Orthorhombic V3Cr3Ge2 from first principles

The starting structure is a calculated one from the Open Quantum Materials Database.

Method
We optimised the atoms and lattice with plane-wave r2SCAN in VASP, keeping the symmetry. For comparison we relaxed it with PBEsol (VASP) and the machine-learned potential PET-OMat-S.

Computing times, on virtual CPUs of a shared Intel Xeon server
Method | k-points | One run
r2SCAN (VASP) | 8×8×8 | not given
r2SCAN (GPAW) | 8×8×8 | 6.1 min on 8 CPUs
PBEsol (VASP) | 8×8×8 | not given
LAK (VASP) | 8×8×8 | not given
PET-OMat-S | n/a | under 1 s on 1 CPU
One run is the wall time to compute the 8-atom cell from scratch, at fixed geometry with those k-points, plus any analysis of its bands, orbitals and charges, which differs between methods.

The properties listed below are for a state with no moment on Cr. The density of states is a broadened average over interpolated bands, and can be 20% or more from the value at the Fermi level itself. The k-mesh alone can make changes of about 3% in the density of states, so its trend here is hardly resolved.

Structure
data_V3Cr3Ge2
_symmetry_space_group_name_H-M 'Pmm2'
_symmetry_Int_Tables_number 25
_cell_length_a 4.627
_cell_length_b 4.632
_cell_length_c 4.63
_cell_angle_alpha 90
_cell_angle_beta 90
_cell_angle_gamma 90
loop_
_atom_site_label
_atom_site_fract_x
_atom_site_fract_y
_atom_site_fract_z
V1 0 0 0.9987
V2 0.2507 0.5 0.2513
Cr1 0 0 0.5006
Cr2 0.5 0.2488 0.7522
Ge1 0 0.5 0.7503
Ge2 0.5 0 0.2536

Properties
Method | Formation energy (eV/atom) | Volume per atom (Å³) | Bulk modulus (GPa) | Density of states at E_F (states/eV per atom)
r2SCAN | −0.203 | 12.40 | n/a | 0.46
PBEsol | −0.335 | 12.22 | n/a | 0.47
PET-OMat-S | −0.260 | 12.69 | 199 | n/a

It has no band gap in r2SCAN, and the states at the Fermi level are mainly Cr d and V d.

Stability
At 0 K, PET-OMat-S finds no imaginary vibration in a supercell of 64 atoms.